Relaxed structures: K2NaCl3

In K2NaCl3, a fraction x of the Na atoms was replaced by Ag. Every composition used one cell of 12 atoms with 2 of these sites, and the atoms and the lattice relaxed.

K2AgCl3 (I4/mmm), relaxed in PBE (VASP):
{"group": "I4/mmm", "cell": {"a": 4.393, "c": 17.881}, "sites": [["Ag", "2a", 0, 0, 0], ["Cl", "2b", 0, 0, 0.5], ["Cl", "4e", 0, 0, 0.1532], ["K", "4e", 0, 0, 0.336]]}
